Relaxed structures: Pb2WO5

In Pb2WO5, one W atom in 4 was replaced by V or Ta. All runs used one cell of 32 atoms, in which the atoms and the lattice relaxed.

V substituting for W in Pb2WO5 (C2/m), 1 in 4, relaxed in r2SCAN:
32
Lattice="-6.9637 -2.9016 -0.0647 -4.1305 2.8417 -6.7481 2.7954 -5.768 -6.7185" pbc="T T T"
O -4.042 -4.385 -11.994
O -6.432 -2.926 -11.242
W -4.655 -2.943 -11.154
O -1.323 -2.924 -10.793
O -4.131 -2.925 -9.446
W -0.852 -2.905 -9.062
O -6.05 -5.815 -8.97
Pb -3.552 -5.766 -8.452
Pb -3.558 -0.044 -8.478
O -1.488 -4.309 -8.183
O -8.479 -1.463 -8.238
O -1.478 -1.475 -8.214
Pb 1.26 -5.754 -7.651
Pb -5.862 -2.9 -7.378
O -4.16 -7.186 -6.782
O -4.122 -1.431 -6.759
O -4.158 1.342 -6.773
O -4.137 -4.388 -6.732
Pb -2.485 -2.861 -5.957
Pb -9.455 -0.202 -5.965
O -6.819 -4.279 -5.369
O -6.735 -1.571 -5.367
O 0.102 -4.361 -5.277
Pb -4.85 -5.776 -5.109
Pb -4.779 -0.089 -5.053
O -2.162 0.09 -4.66
V -7.439 -2.904 -4.527
O -4.061 -2.877 -4.086
O -7.014 -2.935 -2.849
W -3.668 -2.896 -2.339
O -1.906 -2.93 -2.129
O -4.29 -1.459 -1.511

V substituting for W in Pb2WO5 (C2/m), 1 in 4, relaxed in PBEsol:
32
Lattice="-6.9093 -2.9408 -0.1564 -4.119 2.7167 -6.7554 2.6838 -5.841 -6.7998" pbc="T T T"
O -4.197 -4.61 -12.072
O -6.534 -3.063 -11.291
W -4.755 -3.15 -11.225
O -1.398 -3.023 -10.876
O -4.197 -3.16 -9.524
O -6.027 -5.997 -9.182
W -0.889 -2.997 -9.154
O -5.976 -0.358 -9.019
Pb -3.571 -5.824 -8.576
Pb -3.572 -0.087 -8.54
O -8.47 -1.579 -8.3
O -1.477 -1.546 -8.314
O -1.537 -4.382 -8.237
Pb 1.146 -5.778 -7.691
Pb -5.867 -2.991 -7.474
O -4.17 -7.293 -6.938
O -4.174 -4.499 -6.826
O -4.12 -1.54 -6.85
O -4.185 1.219 -6.79
Pb -2.502 -3.003 -6.067
Pb -9.354 -0.453 -6.041
O -6.893 -4.426 -5.491
O 0.024 -4.465 -5.362
O -6.722 -1.717 -5.439
Pb -4.876 -5.944 -5.244
Pb -4.774 -0.249 -5.099
O -2.236 0.09 -4.688
V -7.459 -3.052 -4.63
O -4.057 -2.9 -4.177
O -7.041 -3.168 -2.953
W -3.618 -2.93 -2.439
O -4.152 -1.448 -1.632

Ta substituting for W in Pb2WO5 (C2/m), 1 in 4, relaxed in r2SCAN:
32
Lattice="-6.9659 -2.8894 -0.0822 -4.1751 2.8977 -6.8427 2.8013 -5.7936 -6.7622" pbc="T T T"
O -4.024 -4.331 -12.116
O -6.442 -2.945 -11.38
W -4.671 -2.916 -11.256
O -1.337 -2.94 -10.891
O -4.171 -2.916 -9.536
W -0.855 -2.906 -9.162
O -6.05 -5.799 -9.103
Pb -3.576 0.001 -8.559
Pb -3.546 -5.786 -8.531
O -8.484 -1.415 -8.389
O -1.483 -4.311 -8.277
O -1.489 -1.48 -8.314
Pb 1.231 -5.785 -7.628
Pb -5.831 -2.903 -7.533
O -4.177 -7.183 -6.842
O -4.132 -4.375 -6.84
O -4.145 -1.405 -6.835
O -4.193 1.394 -6.836
Pb -9.547 -0.018 -6.099
Pb -2.525 -2.862 -6.036
O -6.793 -4.308 -5.501
O -6.758 -1.433 -5.485
O 0.102 -4.371 -5.266
Pb -4.793 -0.034 -5.164
Pb -4.85 -5.746 -5.144
O -2.361 0.035 -4.694
Ta -7.493 -2.868 -4.566
O -4.119 -2.852 -4.128
O -7.025 -2.879 -2.759
W -3.676 -2.881 -2.387
O -1.909 -2.875 -2.223
O -4.311 -1.473 -1.512

Ta substituting for W in Pb2WO5 (C2/m), 1 in 4, relaxed in PBEsol:
32
Lattice="-6.8945 -2.885 -0.1142 -4.1608 2.886 -6.8452 2.7389 -5.7793 -6.7363" pbc="T T T"
O -4.08 -4.331 -12.114
O -6.473 -2.925 -11.322
W -4.698 -2.91 -11.235
O -1.377 -2.934 -10.886
O -4.161 -2.914 -9.523
O -5.989 -5.796 -9.161
W -0.868 -2.903 -9.163
Pb -3.56 -0.002 -8.564
Pb -3.53 -5.775 -8.536
O -8.41 -1.42 -8.401
O -1.483 -4.31 -8.262
O -1.485 -1.475 -8.297
Pb 1.17 -5.768 -7.586
Pb -5.821 -2.898 -7.528
O -4.158 -7.166 -6.845
O -4.116 -4.371 -6.844
O -4.133 -1.402 -6.841
O -4.18 1.381 -6.838
Pb -9.448 -0.038 -6.147
Pb -2.507 -2.853 -6.049
O -6.778 -4.31 -5.525
O -6.751 -1.433 -5.514
O 0.053 -4.358 -5.265
Pb -4.832 -5.738 -5.152
Pb -4.785 -0.039 -5.164
Ta -7.457 -2.869 -4.571
O -2.399 0.029 -4.638
O -4.112 -2.844 -4.154
O -6.95 -2.875 -2.773
W -3.635 -2.875 -2.42
O -1.864 -2.87 -2.291
O -4.246 -1.463 -1.524
